Crystal record: ZrPdGe (P-6m2)

ZrPdGe was modelled from HfPdGe (P-6m2) by replacing Hf by Zr.

The geometry is from r2SCAN (our DFT code, 500 eV cutoff) under symmetry constraints. Values from PBEsol (our DFT code) follow a separate relaxation.

Computing times, on virtual CPUs of a shared AMD EPYC server
Method | k-points | One run
r2SCAN (our DFT code) | 10×10×12 | 42 s on 1 CPU
PBEsol (our DFT code) | 10×10×12 | 30 s on 1 CPU
SCAN+rVV10 (VASP) | 10×10×12 | not given
SCAN (GPAW) | 10×10×12 | not given
HSE06 (our DFT code) | 8×8×10 | 60 s on 2 CPUs
One run is the wall time to compute the 3-atom cell from scratch, at fixed geometry with those k-points, plus any analysis of its bands, orbitals and charges, which differs between methods.

The plasma energy is the unscreened one, from the bands' slopes on the Fermi surface, which was sampled on a fine grid of its own, and not on the k-mesh. It is not the plasmon's energy, which is shifted by transitions between bands. Among metals that have been measured, Drude fits to optical data mostly come within 10% of such values for simple and noble metals. They are up to about 40% lower for transition metals and their compounds, and lower still for strongly correlated ones. The mean over directions is a root mean square, and can be far from the value in any one direction: here the values in the basal plane and along c differ by a factor of up to 1.7. The product ρλ of resistivity and mean free path follows from the Fermi surface alone, which was sampled on a fine grid of its own, and not on the k-mesh. It assumes one mean free path λ for all electrons, and gives neither ρ nor λ by itself. The smaller it is, the less resistivity a thin film's or wire's surfaces add. As a guide to real films it is rough: among metals that have been measured, fits to resistivity against thickness match it for some, and are larger for most, at times tenfold. The mean over directions is a harmonic one, and can be far from the value in any one direction: here the values in the basal plane and along c differ by a factor of up to 2.9.

Formation energy (eV/atom): r2SCAN gives −0.841, PBEsol gives −0.878
Volume per atom (Å³): r2SCAN gives 17.18, PBEsol gives 16.78
Drude plasma energy (mean over directions), in eV: r2SCAN gives 4.23, PBEsol gives 4.26
Resistivity times mean free path, ρλ (mean over directions), in 10⁻¹⁶ Ω m²: r2SCAN gives 16.6, PBEsol gives 15.8

It has no band gap in r2SCAN, and the states at the Fermi level are mainly Zr d. It has none in HSE06 either.

At 0 K, PBEsol finds no imaginary vibration at the zone centre, though the machine-learned potential PET-OMat-S finds it unstable, with imaginary vibration in a supercell of 48 atoms (down to 57i cm⁻¹).

{"space_group": "P-6m2 (No. 187)", "abc_angstrom": [4.365, 4.365, 3.123], "angles": [90, 90, 120], "sites": [["Ge", "1f", 0.6667, 0.3333, 0.5], ["Pd", "1d", 0.3333, 0.6667, 0.5], ["Zr", "1a", 0, 0, 0]]}